Relaxed structures: CrFeNi6

One point defect at a time was put into CrFeNi6: Fe-on-Cr antisite; Ni-on-Fe antisite; Cr-on-Ni antisite (next to 4 Cr and 8 Ni). The perfect cell has 32 atoms. Its lattice was held, and the atoms relaxed.

CrFeNi6 (P4/mmm), spin-polarized, relaxed in r2SCAN+rVV10:
{"group": "P4/mmm", "cell": {"a": 3.515, "c": 7.03}, "sites": [["Cr", "1a", 0, 0, 0], ["Fe", "1b", 0, 0, 0.5], ["Ni", "1c", 0.5, 0.5, 0], ["Ni", "1d", 0.5, 0.5, 0.5], ["Ni", "4i", 0, 0.5, 0.2543]]}

A neutral Fe-on-Cr antisite in CrFeNi6 (P4/mmm), 32-atom cell, spin-polarized, relaxed in r2SCAN:
{"group": "I4/mmm", "cell": {"a": 7.056, "c": 14.117}, "sites": [["Cr", "2b", 0, 0, 0.5], ["Cr", "4c", 0, 0.5, 0], ["Fe", "2a", 0, 0, 0], ["Fe", "4d", 0, 0.5, 0.25], ["Fe", "4e", 0, 0, 0.2511], ["Ni", "8f", 0.25, 0.25, 0.25], ["Ni", "8h", 0.2482, 0.2482, 0], ["Ni", "16n", 0, 0.2476, 0.1267], ["Ni", "16n", 0, 0.251, 0.3728]]}

A neutral Fe-on-Cr antisite in CrFeNi6 (P4/mmm), 32-atom cell, spin-polarized, relaxed in PBEsol:
{"group": "I4/mmm", "cell": {"a": 6.977, "c": 13.963}, "sites": [["Cr", "2b", 0, 0, 0.5], ["Cr", "4c", 0, 0.5, 0], ["Fe", "2a", 0, 0, 0], ["Fe", "4d", 0, 0.5, 0.25], ["Fe", "4e", 0, 0, 0.2499], ["Ni", "8f", 0.25, 0.25, 0.25], ["Ni", "8h", 0.2498, 0.2498, 0.5], ["Ni", "16n", 0, 0.2497, 0.3752], ["Ni", "16n", 0, 0.25, 0.1251]]}

A neutral Fe-on-Cr antisite in CrFeNi6 (P4/mmm), 32-atom cell, spin-polarized, relaxed in r2SCAN+rVV10:
{"group": "I4/mmm", "cell": {"a": 7.03, "c": 14.06}, "sites": [["Cr", "2b", 0, 0, 0.5], ["Cr", "4c", 0, 0.5, 0], ["Fe", "2a", 0, 0, 0], ["Fe", "4d", 0, 0.5, 0.25], ["Fe", "4e", 0, 0, 0.251], ["Ni", "8f", 0.25, 0.25, 0.25], ["Ni", "8h", 0.2482, 0.2482, 0], ["Ni", "16n", 0, 0.2477, 0.1267], ["Ni", "16n", 0, 0.2509, 0.373]]}

A neutral Ni-on-Fe antisite in CrFeNi6 (P4/mmm), 32-atom cell, spin-polarized, relaxed in r2SCAN:
{"group": "I4/mmm", "cell": {"a": 7.056, "c": 14.117}, "sites": [["Cr", "4d", 0, 0.5, 0.25], ["Cr", "4e", 0, 0, 0.2503], ["Fe", "2b", 0, 0, 0.5], ["Fe", "4c", 0, 0.5, 0], ["Ni", "2a", 0, 0, 0], ["Ni", "8f", 0.25, 0.25, 0.25], ["Ni", "8h", 0.2495, 0.2495, 0], ["Ni", "16n", 0, 0.2491, 0.1227], ["Ni", "16n", 0, 0.2504, 0.3771]]}

A neutral Ni-on-Fe antisite in CrFeNi6 (P4/mmm), 32-atom cell, spin-polarized, relaxed in PBEsol:
{"group": "I4/mmm", "cell": {"a": 6.977, "c": 13.963}, "sites": [["Cr", "4d", 0, 0.5, 0.25], ["Cr", "4e", 0, 0, 0.2498], ["Fe", "2b", 0, 0, 0.5], ["Fe", "4c", 0, 0.5, 0], ["Ni", "2a", 0, 0, 0], ["Ni", "8f", 0.25, 0.25, 0.25], ["Ni", "8h", 0.25, 0.25, 0.5], ["Ni", "16n", 0, 0.2499, 0.3745], ["Ni", "16n", 0, 0.2505, 0.126]]}

A neutral Ni-on-Fe antisite in CrFeNi6 (P4/mmm), 32-atom cell, spin-polarized, relaxed in r2SCAN+rVV10:
{"group": "I4/mmm", "cell": {"a": 7.03, "c": 14.06}, "sites": [["Cr", "4d", 0, 0.5, 0.25], ["Cr", "4e", 0, 0, 0.2503], ["Fe", "2b", 0, 0, 0.5], ["Fe", "4c", 0, 0.5, 0], ["Ni", "2a", 0, 0, 0], ["Ni", "8f", 0.25, 0.25, 0.25], ["Ni", "8h", 0.2494, 0.2494, 0], ["Ni", "16n", 0, 0.2492, 0.123], ["Ni", "16n", 0, 0.2503, 0.3769]]}

A neutral Cr-on-Ni antisite (next to 4 Cr and 8 Ni) in CrFeNi6 (P4/mmm), 32-atom cell, spin-polarized, relaxed in r2SCAN (doubtful):
{"group": "I4/mmm", "cell": {"a": 7.056, "c": 14.117}, "sites": [["Cr", "2b", 0, 0, 0.5], ["Cr", "8h", 0.248, 0.248, 0.5], ["Fe", "8f", 0.25, 0.25, 0.25], ["Ni", "2a", 0, 0, 0], ["Ni", "4c", 0, 0.5, 0], ["Ni", "4d", 0, 0.5, 0.25], ["Ni", "4e", 0, 0, 0.2499], ["Ni", "16n", 0, 0.2497, 0.1273], ["Ni", "16n", 0, 0.2528, 0.3712]]}

A neutral Cr-on-Ni antisite (next to 4 Cr and 8 Ni) in CrFeNi6 (P4/mmm), 32-atom cell, spin-polarized, relaxed in PBEsol (doubtful):
{"group": "I4/mmm", "cell": {"a": 6.977, "c": 13.963}, "sites": [["Cr", "2b", 0, 0, 0.5], ["Cr", "8h", 0.245, 0.245, 0.5], ["Fe", "8f", 0.25, 0.25, 0.25], ["Ni", "2a", 0, 0, 0], ["Ni", "4c", 0, 0.5, 0], ["Ni", "4d", 0, 0.5, 0.25], ["Ni", "4e", 0, 0, 0.2492], ["Ni", "16n", 0, 0.2497, 0.1248], ["Ni", "16n", 0, 0.2516, 0.3738]]}

A neutral Cr-on-Ni antisite (next to 4 Cr and 8 Ni) in CrFeNi6 (P4/mmm), 32-atom cell, spin-polarized, relaxed in r2SCAN+rVV10:
{"group": "I4/mmm", "cell": {"a": 7.03, "c": 14.06}, "sites": [["Cr", "2b", 0, 0, 0.5], ["Cr", "8h", 0.2455, 0.2455, 0], ["Fe", "8f", 0.25, 0.25, 0.25], ["Ni", "2a", 0, 0, 0], ["Ni", "4c", 0, 0.5, 0], ["Ni", "4d", 0, 0.5, 0.25], ["Ni", "4e", 0, 0, 0.2514], ["Ni", "16n", 0, 0.2495, 0.1277], ["Ni", "16n", 0, 0.2522, 0.374]]}
